Relaxed structures: HgZnSeTe

Films of HgZnSeTe with (11-20) faces were cut to different thicknesses. Each has the bulk's composition, and bare surfaces. Indices refer to the conventional cell of the ordered crystal (P3m1). The in-plane lattice was held at the bulk's, and all atoms relaxed.

The (11-20) surface of HgZnSeTe (P3m1), 4.3 Å film, relaxed in r2SCAN:
16
Lattice="14.3517 0 0 0 7.488 0 0 0 15.1457" pbc="T T F"
Te 11.917 1.283 6.04
Te 1.035 6.259 6.334
Se 8.222 6.432 6.262
Se 4.507 1.002 6.615
Zn 14.239 0.951 7.133
Zn 3.433 6.455 7.283
Hg 10.643 6.573 7.253
Hg 6.999 0.997 7.402
Hg 6.999 4.741 7.743
Zn 3.433 2.711 7.863
Hg 10.643 2.829 7.893
Zn 14.239 4.695 8.012
Se 4.507 4.746 8.531
Te 1.035 2.515 8.812
Se 8.222 2.688 8.883
Te 11.917 5.027 9.105

The (11-20) surface of HgZnSeTe (P3m1), 4.3 Å film, relaxed in PBEsol:
16
Lattice="14.2225 0 0 0 7.4329 0 0 0 15.1457" pbc="T T F"
Te 11.808 1.264 6.052
Te 1.029 6.224 6.323
Se 8.143 6.381 6.27
Se 4.466 0.996 6.588
Zn 14.115 0.952 7.149
Zn 3.406 6.404 7.289
Hg 10.545 6.524 7.254
Hg 6.933 0.987 7.392
Hg 6.933 4.703 7.754
Zn 3.406 2.688 7.857
Hg 10.545 2.807 7.892
Zn 14.115 4.668 7.997
Se 4.466 4.712 8.558
Te 1.029 2.507 8.823
Se 8.143 2.665 8.876
Te 11.808 4.98 9.093

The (11-20) surface of HgZnSeTe (P3m1), 6.4 Å film, relaxed in r2SCAN:
24
Lattice="14.3517 0 0 0 7.488 0 0 0 17.2914" pbc="T T F"
Te 11.874 1.506 6.095
Se 8.056 6.038 6.29
Te 1.03 6.151 6.355
Se 4.364 1.292 6.588
Hg 10.517 6.712 6.761
Zn 14.253 0.9 6.921
Hg 6.846 0.737 6.969
Zn 3.44 6.625 7.143
Hg 10.994 2.318 8.646
Se 8.191 2.368 8.646
Zn 3.727 2.497 8.646
Te 1.001 2.557 8.646
Se 4.507 4.994 8.646
Hg 7.445 4.976 8.646
Zn 0.169 5.148 8.646
Te 11.837 5.075 8.646
Zn 3.44 6.625 10.148
Hg 6.846 0.737 10.323
Zn 14.253 0.9 10.37
Hg 10.517 6.712 10.531
Se 4.364 1.292 10.704
Te 1.03 6.151 10.937
Se 8.056 6.038 11.001
Te 11.874 1.506 11.197

The (11-20) surface of HgZnSeTe (P3m1), 6.4 Å film, relaxed in PBEsol:
24
Lattice="14.2225 0 0 0 7.4329 0 0 0 17.2914" pbc="T T F"
Te 11.757 1.479 6.123
Se 7.984 6.006 6.308
Te 1.025 6.1 6.365
Se 4.338 1.289 6.585
Hg 10.436 6.631 6.805
Zn 14.123 0.89 6.949
Hg 6.813 0.757 6.997
Zn 3.418 6.584 7.16
Hg 10.845 2.275 8.646
Zn 3.697 2.448 8.646
Se 8.104 2.407 8.646
Te 1.003 2.549 8.646
Se 4.467 4.937 8.646
Hg 7.29 4.995 8.646
Te 11.742 4.99 8.646
Zn 0.178 5.118 8.646
Zn 3.418 6.584 10.132
Hg 6.813 0.757 10.295
Zn 14.123 0.89 10.343
Hg 10.436 6.631 10.486
Se 4.338 1.289 10.706
Te 1.025 6.1 10.926
Se 7.984 6.006 10.983
Te 11.757 1.479 11.168

The (11-20) surface of HgZnSeTe (P3m1), 8.6 Å film, relaxed in r2SCAN:
32
Lattice="14.3517 0 0 0 7.488 0 0 0 19.4371" pbc="T T F"
Te 11.919 1.428 5.93
Se 8.033 6.156 6.237
Te 1.036 6.155 6.348
Se 4.334 1.229 6.691
Hg 10.501 6.729 6.801
Zn 14.24 0.885 6.96
Hg 6.829 0.785 7.124
Zn 3.392 6.591 7.294
Hg 10.867 2.405 8.321
Hg 7.265 5.003 8.478
Zn 0.114 5.069 8.543
Te 11.798 5.066 8.643
Te 0.989 2.534 8.672
Zn 3.7 2.468 8.688
Se 8.146 2.46 8.676
Se 4.476 4.943 8.714
Se 4.476 1.199 10.723
Zn 3.7 6.212 10.749
Te 11.798 1.322 10.794
Se 8.146 6.204 10.761
Te 0.989 6.278 10.765
Zn 0.114 1.325 10.894
Hg 7.265 1.259 10.959
Hg 10.867 6.149 11.116
Zn 3.392 2.847 12.143
Hg 6.829 4.529 12.313
Zn 14.24 4.629 12.477
Hg 10.501 2.984 12.636
Se 4.334 4.973 12.746
Te 1.036 2.411 13.089
Se 8.033 2.412 13.2
Te 11.919 5.172 13.507

The (11-20) surface of HgZnSeTe (P3m1), 8.6 Å film, relaxed in PBEsol:
32
Lattice="14.2225 0 0 0 7.4329 0 0 0 19.4371" pbc="T T F"
Te 11.811 1.42 5.961
Se 7.973 6.112 6.27
Te 1.022 6.102 6.368
Se 4.289 1.224 6.703
Hg 10.424 6.677 6.848
Zn 14.114 0.879 6.993
Hg 6.769 0.779 7.14
Zn 3.359 6.542 7.325
Hg 10.748 2.373 8.336
Hg 7.193 4.988 8.504
Zn 0.109 5.036 8.557
Zn 3.671 2.446 8.702
Te 0.986 2.525 8.687
Se 8.066 2.457 8.675
Se 4.448 4.895 8.723
Te 11.688 5.007 8.665
Se 4.448 1.179 10.714
Te 0.986 6.241 10.75
Zn 3.671 6.162 10.735
Te 11.688 1.29 10.772
Se 8.066 6.173 10.762
Zn 0.109 1.32 10.88
Hg 7.193 1.271 10.933
Hg 10.748 6.089 11.101
Zn 3.359 2.826 12.113
Hg 6.769 4.495 12.297
Zn 14.114 4.596 12.444
Hg 10.424 2.961 12.589
Se 4.289 4.941 12.734
Te 1.022 2.386 13.069
Se 7.973 2.396 13.167
Te 11.811 5.136 13.476

The (11-20) surface of HgZnSeTe (P3m1), 10.7 Å film, relaxed in r2SCAN:
40
Lattice="14.3517 0 0 0 7.488 0 0 0 21.5827" pbc="T T F"
Te 11.922 1.45 5.915
Se 7.996 6.109 6.239
Te 1.051 6.143 6.361
Hg 10.46 6.756 6.671
Se 4.303 1.246 6.76
Zn 14.239 0.871 6.936
Hg 6.795 0.745 7.076
Zn 3.381 6.598 7.349
Hg 10.883 2.397 8.343
Hg 7.231 5.004 8.531
Te 11.813 5.063 8.469
Te 0.976 2.537 8.645
Se 8.147 2.468 8.574
Zn 0.126 5.075 8.571
Zn 3.673 2.478 8.773
Se 4.458 4.943 8.779
Se 4.451 1.232 10.791
Zn 0.087 1.265 10.791
Hg 7.197 1.327 10.791
Te 11.783 1.302 10.791
Zn 3.734 6.232 10.791
Se 8.029 6.217 10.791
Hg 10.71 6.163 10.791
Te 1.021 6.259 10.791
Zn 3.673 2.478 12.81
Se 4.458 4.943 12.803
Te 0.976 2.537 12.938
Se 8.147 2.468 13.009
Zn 0.126 5.075 13.011
Hg 7.231 5.004 13.052
Te 11.813 5.063 13.114
Hg 10.883 2.397 13.24
Zn 3.381 6.598 14.233
Hg 6.795 0.745 14.507
Zn 14.239 0.871 14.647
Se 4.303 1.246 14.823
Hg 10.46 6.756 14.911
Te 1.051 6.143 15.222
Se 7.996 6.109 15.343
Te 11.922 1.45 15.668

The (11-20) surface of HgZnSeTe (P3m1), 10.7 Å film, relaxed in PBEsol:
40
Lattice="14.2225 0 0 0 7.4329 0 0 0 21.5827" pbc="T T F"
Te 11.808 1.442 5.957
Se 7.936 6.072 6.273
Te 1.035 6.094 6.389
Hg 10.39 6.693 6.733
Se 4.264 1.239 6.776
Zn 14.109 0.868 6.976
Hg 6.744 0.747 7.111
Zn 3.348 6.549 7.386
Hg 10.748 2.367 8.36
Hg 7.146 4.985 8.539
Te 11.706 5.001 8.502
Se 8.061 2.465 8.602
Zn 0.125 5.044 8.592
Te 0.973 2.528 8.667
Zn 3.644 2.452 8.788
Se 4.423 4.896 8.8
Se 4.423 1.217 10.791
Zn 0.088 1.258 10.791
Hg 7.142 1.278 10.791
Te 11.676 1.304 10.791
Hg 10.627 6.143 10.791
Te 1.016 6.217 10.791
Zn 3.704 6.196 10.791
Se 7.968 6.159 10.791
Zn 3.644 2.452 12.795
Se 4.423 4.896 12.783
Te 0.973 2.528 12.916
Se 8.061 2.465 12.981
Zn 0.125 5.044 12.991
Hg 7.146 4.985 13.044
Te 11.706 5.001 13.081
Hg 10.748 2.367 13.223
Zn 3.348 6.549 14.197
Hg 6.744 0.747 14.472
Zn 14.109 0.868 14.606
Se 4.264 1.239 14.807
Hg 10.39 6.693 14.85
Te 1.035 6.094 15.194
Se 7.936 6.072 15.31
Te 11.808 1.442 15.626
